Computed properties of FeCoPtNi (I-4m2)

The starting structure is that of NiPt (P4/mmm), with 1/2 of the Pt replaced by Fe and 1/2 of the Ni replaced by Co in one ordered arrangement.

r2SCAN: meta-GGA DFT (our DFT code), gave the structure
HSE06: hybrid DFT (our DFT code), at the r2SCAN geometry
PBEsol: plane-wave DFT (our DFT code), relaxed for itself
PET-OMat-S: machine-learned potential, relaxed for itself

Computing times, on virtual CPUs of a shared Intel Xeon server
Method | k-points | One run
r2SCAN (our DFT code) | 15×15×15 | 2.1 min on 4 CPUs
r2SCAN (VASP) | 15×15×15 | not given
PBEsol (our DFT code) | 15×15×15 | 2.4 min on 2 CPUs
r2SCAN+rVV10 (our DFT code) | 15×15×15 | 3.3 min on 4 CPUs
MS-B86bl (VASP) | 15×15×15 | not given
HSE06 (our DFT code) | 14×14×14 | 2.4 min on 16 CPUs
HISS (our DFT code) | 14×14×14 | 2.5 min on 16 CPUs
PET-OMat-S | n/a | under 1 s on 1 CPU
PBEsol+DMFT (w2dynamics) | 10×10×10 | not given
One run is the wall time to compute the 4-atom cell from scratch, at fixed geometry with those k-points, plus any analysis of its bands, orbitals and charges, which differs between methods. DMFT's k-points and times are for primitive cells, which can have fewer atoms, and one run covers its bands and all the iterations of its loop.

r2SCAN tends to overstate a metal's moments. HSE06 tends to make a metal's bands too wide and its moments too large, so a GGA is often nearer to measurement. The density of states is a broadened average over interpolated bands, and can be 20% or more from the value at the Fermi level itself. Bulk FeCoPtNi was computed with parallel spins. At its relaxed geometry under PBEsol, the lower of two antiparallel starts ends about 85 meV per magnetic atom higher, and no other order was tried.

The crystal is tetragonal (I-4m2). Its primitive cell in fractional coordinates:
a, b, c = 4.433, 4.433, 4.433 Å; α, β, γ = 130.55°, 130.55°, 72.53°
Fe 0 0 0
Co 0.25 0.75 0.5
Ni 0.75 0.25 0.5
Pt 0.5 0.5 0

At 0 K, PBEsol finds no imaginary vibration at the zone centre.

Property | r2SCAN | HSE06 | PBEsol | PET-OMat-S
Formation energy (eV/atom) | −0.175 | n/a | −0.099 | −0.115
Spin moment per atom (μB) | 1.51 | 1.59 | 1.37 | n/a
Volume per atom (Å³) | 12.29 | n/a | 11.92 | 12.39
Bulk modulus (GPa) | n/a | n/a | 234 | 136
Density of states at E_F (states/eV per atom) | 0.60 | 0.31 | 0.82 | n/a
Shear modulus (GPa) | n/a | n/a | 105 | 82
Debye temperature from elasticity (K) | n/a | n/a | 417 | 368

It has no band gap in r2SCAN. It has none in HSE06 or HISS either. The force field EAM has no result, as it relaxes the parent to another structure. Dynamical mean-field theory (PBEsol+DMFT in w2dynamics; U = 7.3 eV and J = 0.88 eV on Co d; U = 6.6 eV and J = 0.82 eV on Fe d; U = 8.5 eV and J = 0.93 eV on Ni d) describes the paramagnet at 600 K. Such results depend on U and J. The paramagnet is a bad metal, in which d electrons of Fe scatter too strongly to form quasiparticles, so it has no mass enhancement. It has unscreened d moments of up to 2.5 μB.

A sample of this composition has been made, with a cell that fits Fm-3m (Kitagawa, 2022).